Relaxed structures: Al3NPAs

In Al3NPAs, one Al atom in 15 (site 1 of 3) was replaced by Ge or Sn. All runs used one cell of 30 atoms, in which the atoms and the lattice relaxed.

Al3NPAs (Imm2), relaxed in LDA (CP2K):
{"group": "Imm2", "cell": {"a": 3.652, "b": 3.654, "c": 14.975}, "sites": [["Al", "2b", 0, 0.5, 0.3079], ["Al", "2b", 0, 0.5, 0.6962], ["Al", "2b", 0, 0.5, 0.9958], ["As", "2a", 0, 0, 0.0957], ["N", "2a", 0, 0, 0.7525], ["P", "2a", 0, 0, 0.402]]}

Ge substituting for Al (site 1 of 3) in Al3NPAs (Imm2), 1 in 15, relaxed in r2SCAN (VASP):
30
Lattice="-3.6636 7.307 0 -7.3251 -3.6525 0 -1.8308 -5.4798 7.6696" pbc="T T T"
As -5.524 -0.005 1.44
As -1.801 0.006 1.44
As -9.138 -0.008 1.456
As -9.176 3.664 1.456
As -5.495 3.654 1.478
Al -9.166 -1.816 3.024
Al -5.484 -1.836 3.024
Al -1.836 -1.823 3.017
Al -9.157 1.828 2.986
Al -5.49 1.824 3.017
N -7.315 -5.478 3.861
N -7.325 -1.826 3.873
N -3.659 -1.822 3.876
N -7.335 1.826 3.861
N -3.666 1.823 3.876
Al -7.329 -3.66 4.721
Al -3.67 -3.662 4.721
Al -10.98 0.01 4.721
Al -7.322 0.008 4.721
Al -3.663 0 4.741
P -9.156 -7.306 6.148
P -5.498 -3.653 6.196
P -9.151 -3.632 6.171
P -9.153 0.002 6.196
P -5.5 -0.02 6.171
Al -9.176 -5.475 7.563
Ge -5.493 -5.479 7.622
Al -9.159 -1.835 7.637
Al -5.491 -1.817 7.637
Al -5.474 1.823 7.563

Ge substituting for Al (site 1 of 3) in Al3NPAs (Imm2), 1 in 15, relaxed in PBEsol (VASP):
30
Lattice="-3.6727 7.3265 0 -7.3456 -3.6633 0 -1.8364 -5.4949 7.6271" pbc="T T T"
As -5.544 -0.003 1.439
As -1.802 0.003 1.439
As -9.157 -0.01 1.461
As -9.207 3.673 1.461
As -5.509 3.663 1.483
Al -9.188 -1.828 3.027
Al -5.503 -1.835 3.027
Al -1.84 -1.827 3.025
Al -9.182 1.832 2.993
Al -5.505 1.827 3.025
N -7.335 -5.495 3.842
N -7.356 1.831 3.842
N -7.346 -1.832 3.854
N -3.674 -1.824 3.856
N -3.672 1.824 3.856
Al -7.345 -3.672 4.677
Al -3.685 -3.67 4.673
Al -11.006 0.006 4.673
Al -7.346 0.008 4.677
Al -3.673 0 4.697
P -1.836 -3.663 6.094
P -9.176 -3.638 6.123
P -5.515 -0.026 6.123
P -5.512 -3.665 6.156
P -9.179 0.001 6.156
Al -9.203 -5.49 7.51
Al -5.488 1.827 7.51
Ge -5.509 -5.495 7.579
Al -9.187 -1.84 7.597
Al -5.504 -1.823 7.597

Ge substituting for Al (site 1 of 3) in Al3NPAs (Imm2), 1 in 15, relaxed in LDA (CP2K):
30
Lattice="-3.6388 7.2614 0 -7.2761 -3.63 0 -1.8187 -5.4457 7.582" pbc="T T T"
As -9.07 -0.01 1.446
As -5.49 -0.004 1.423
As -1.786 0.004 1.423
As -9.121 3.642 1.446
As -5.458 3.631 1.468
Al -9.103 -1.81 2.992
Al -5.45 -1.82 2.992
Al -1.824 -1.811 2.989
Al -9.096 1.816 2.957
Al -5.453 1.811 2.989
N -7.266 -5.443 3.818
N -7.276 -1.815 3.831
N -3.639 -1.808 3.832
N -7.287 1.814 3.818
N -3.638 1.809 3.832
Al -7.276 -3.638 4.663
Al -3.649 -3.639 4.658
Al -10.904 0.009 4.658
Al -7.277 0.009 4.663
Al -3.638 0 4.681
P -9.095 -7.26 6.068
P -9.089 -3.604 6.096
P -5.46 -3.633 6.13
P -9.093 0.004 6.13
P -5.463 -0.025 6.096
Al -9.115 -5.44 7.469
Ge -5.457 -5.445 7.539
Al -5.437 1.811 7.469
Al -9.101 -1.822 7.556
Al -5.452 -1.807 7.556

Sn substituting for Al (site 1 of 3) in Al3NPAs (Imm2), 1 in 15, relaxed in r2SCAN (VASP):
30
Lattice="-3.6819 7.3401 0 -7.3626 -3.6694 0 -1.8403 -5.5048 7.7186" pbc="T T T"
As -9.221 -0.004 1.464
As -5.664 -0.006 1.535
As -1.699 0.006 1.535
As -9.187 3.675 1.464
As -5.522 3.67 1.469
Al -1.834 -1.856 3.048
Al -9.204 1.836 3.014
Al -5.529 1.857 3.048
Al -5.516 -1.865 3.056
Al -9.209 -1.804 3.056
N -7.348 -5.515 3.897
N -7.363 -1.834 3.897
N -3.67 -1.826 3.889
N -7.378 1.846 3.897
N -3.693 1.827 3.889
Al -7.383 -3.673 4.737
Al -3.67 -3.665 4.741
Al -11.055 -0.004 4.741
Al -7.343 0.004 4.737
Al -3.681 0 4.761
P -9.203 -7.339 6.2
P -9.201 -3.684 6.205
P -5.527 -3.563 6.159
P -9.198 -0.105 6.159
P -5.524 0.015 6.205
Al -9.262 -5.512 7.623
Al -12.826 -1.826 7.623
Sn -5.522 -5.505 7.686
Al -9.194 -1.887 7.671
Al -5.532 -1.782 7.671

Sn substituting for Al (site 1 of 3) in Al3NPAs (Imm2), 1 in 15, relaxed in PBEsol (VASP):
30
Lattice="-3.6912 7.3651 0 -7.3814 -3.6821 0 -1.8451 -5.5236 7.6678" pbc="T T T"
As -9.241 -0.005 1.467
As -5.686 -0.005 1.535
As -1.696 0.005 1.535
As -9.214 3.688 1.467
As -5.536 3.683 1.474
Al -9.227 1.842 3.017
Al -5.532 -1.869 3.058
Al -1.84 -1.862 3.053
Al -9.231 -1.813 3.058
Al -5.542 1.862 3.053
N -7.366 -5.534 3.874
N -7.381 -1.841 3.873
N -3.683 -1.831 3.864
N -3.699 1.831 3.864
N -7.397 1.853 3.874
Al -7.4 -3.688 4.685
Al -3.683 -3.678 4.688
Al -11.08 -0.003 4.688
Al -7.363 0.007 4.685
Al -3.691 0 4.709
P -9.227 -7.364 6.141
P -9.225 -3.693 6.15
P -5.542 -3.575 6.111
P -9.221 -0.106 6.111
P -5.538 0.011 6.15
Al -9.287 -5.531 7.562
Sn -5.536 -5.523 7.636
Al -9.218 -1.894 7.621
Al -5.545 -1.787 7.621
Al -5.476 1.849 7.562

Sn substituting for Al (site 1 of 3) in Al3NPAs (Imm2), 1 in 15, relaxed in LDA (CP2K):
30
Lattice="-3.6569 7.3023 0 -7.3121 -3.6503 0 -1.8276 -5.4763 7.6204" pbc="T T T"
As -9.15 -0.004 1.453
As -5.628 -0.004 1.515
As -1.685 0.005 1.515
As -9.131 3.657 1.453
As -5.485 3.651 1.461
Al -5.48 -1.852 3.02
Al -9.145 -1.798 3.02
Al -1.823 -1.845 3.016
Al -9.141 1.826 2.981
Al -5.489 1.846 3.016
N -7.297 -5.486 3.848
N -7.312 -1.825 3.849
N -3.649 -1.816 3.84
N -7.327 1.836 3.848
N -3.663 1.816 3.84
Al -7.329 -3.656 4.67
Al -3.65 -3.648 4.671
Al -10.974 -0.002 4.671
Al -7.296 0.007 4.67
Al -3.656 0 4.69
P -9.14 -7.301 6.109
P -9.138 -3.659 6.12
P -5.489 -3.551 6.089
P -9.135 -0.099 6.089
P -5.486 0.009 6.12
Al -9.199 -5.483 7.515
Al -5.426 1.833 7.515
Sn -5.484 -5.476 7.596
Al -9.133 -1.877 7.579
Al -5.492 -1.773 7.579
